Relaxed structures: InAs

Biaxial strain was applied to InAs in the (0001) plane. Positive strain is tensile. The atoms and the rest of the lattice relaxed, so that the only stress is the imposed one.

InAs (P63mc), -1.5% biaxial strain in the (0001) plane, relaxed in PBE (VASP):
{"group": "P6_3mc", "cell": {"a": 4.303, "c": 7.232}, "sites": [["As", "2b", "1/3", "2/3", 0.6396], ["In", "2b", "1/3", "2/3", 0.0104]]}

InAs (P63mc), -3% biaxial strain in the (0001) plane, relaxed in PBE (VASP):
{"group": "P6_3mc", "cell": {"a": 4.238, "c": 7.292}, "sites": [["As", "2b", "1/3", "2/3", 0.6416], ["In", "2b", "1/3", "2/3", 0.0084]]}

InAs (P63mc), -4.5% biaxial strain in the (0001) plane, relaxed in PBE (VASP):
{"group": "P6_3mc", "cell": {"a": 4.172, "c": 7.356}, "sites": [["As", "2b", "1/3", "2/3", 0.6438], ["In", "2b", "1/3", "2/3", 0.0062]]}

InAs (P63mc), -4.5% biaxial strain in the (0001) plane, other dimensions held, relaxed in PBE (VASP):
{"group": "P6_3mc", "cell": {"a": 4.172, "c": 7.175}, "sites": [["As", "2b", "1/3", "2/3", 0.6421], ["In", "2b", "1/3", "2/3", 0.0079]]}
